Relaxed structures: ZrSiN2F2

The outermost plane of F on both faces of a (010) film of ZrSiN2F2 was replaced by H, Cl or Br. The film has 18 atoms in its cell. They relaxed, at the in-plane lattice that an earlier step gave it.

A (010) film of ZrSiN2F2, about 7 Å thick (on the ordered crystal's own axes), relaxed in PBEsol (VASP):
18
Lattice="5.6683 0.012 0 -2.4412 5.1157 0 0 0 19.6587" pbc="T T F"
F -1.021 3.771 6.155
N 4.16 0.986 6.736
Si -1.059 2.446 7.296
Zr 0.252 5.025 7.49
F 3.2 3.053 8.041
N 0.273 3.047 8.17
N 1.497 0.613 8.996
F 1.921 4.865 9.104
Zr 1.485 2.645 9.829
Si -2.168 4.944 9.829
F -0.328 1.291 10.555
N 3.322 3.513 10.663
N 0.598 3.564 11.489
F 1.859 0.922 11.618
Zr -1.194 2.727 12.169
Si 0.563 5.025 12.362
N 4.137 0.951 12.923
F -0.615 4.417 13.504

A (010) film of ZrSiN2F2, about 7 Å thick (on the ordered crystal's own axes), with H for the outermost F, relaxed in PBEsol (VASP):
18
Lattice="5.6683 0.012 0 -2.4412 5.1157 0 0 0 20.3331" pbc="T T F"
H -1.075 3.684 6.59
N 4.131 0.98 7.072
Si -1.07 2.455 7.622
Zr 0.233 4.993 7.825
F 3.184 3.004 8.44
N 0.273 3.03 8.509
N 1.483 0.601 9.307
F 1.926 4.86 9.441
Zr 1.506 2.632 10.167
Si -2.173 4.947 10.167
F -0.321 1.289 10.892
N 3.327 3.531 11.026
N 0.614 3.571 11.824
F 1.896 0.958 11.893
Zr -1.173 2.758 12.508
Si 0.55 5.031 12.711
N 4.13 0.979 13.261
H -0.56 4.503 13.743

A (010) film of ZrSiN2F2, about 7 Å thick (on the ordered crystal's own axes), with Cl for the outermost F, relaxed in PBEsol (VASP):
18
Lattice="5.6683 0.012 0 -2.4412 5.1157 0 0 0 20.3331" pbc="T T F"
Cl -1.08 3.94 5.981
N 4.247 0.931 7.079
Si -1.04 2.418 7.611
Zr 0.282 5.066 7.831
F 3.191 2.996 8.328
N 0.257 3.08 8.478
N 1.51 0.634 9.36
F 1.932 4.853 9.444
Zr 1.461 2.66 10.167
Si -2.154 4.935 10.167
F -0.313 1.286 10.889
N 3.309 3.492 10.973
N 0.561 3.564 11.855
F 1.906 0.955 12.005
Zr -1.218 2.683 12.502
Si 0.597 5.019 12.722
N 4.225 0.896 13.254
Cl -0.793 4.397 14.352

A (010) film of ZrSiN2F2, about 7 Å thick (on the ordered crystal's own axes), with Br for the outermost F, relaxed in PBEsol (VASP):
18
Lattice="5.6683 0.012 0 -2.4412 5.1157 0 0 0 20.3331" pbc="T T F"
Br -1.094 3.993 5.797
N 4.272 0.913 7.089
Si -1.032 2.408 7.609
Zr 0.285 5.076 7.828
F 3.191 2.987 8.309
N 0.255 3.09 8.469
N 1.514 0.639 9.367
F 1.932 4.849 9.449
Zr 1.456 2.663 10.167
Si -2.152 4.934 10.167
F -0.309 1.288 10.884
N 3.306 3.486 10.966
N 0.552 3.561 11.864
F 1.914 0.959 12.024
Zr -1.226 2.675 12.505
Si 0.61 5.017 12.724
N 4.252 0.881 13.244
Br -0.846 4.387 14.536
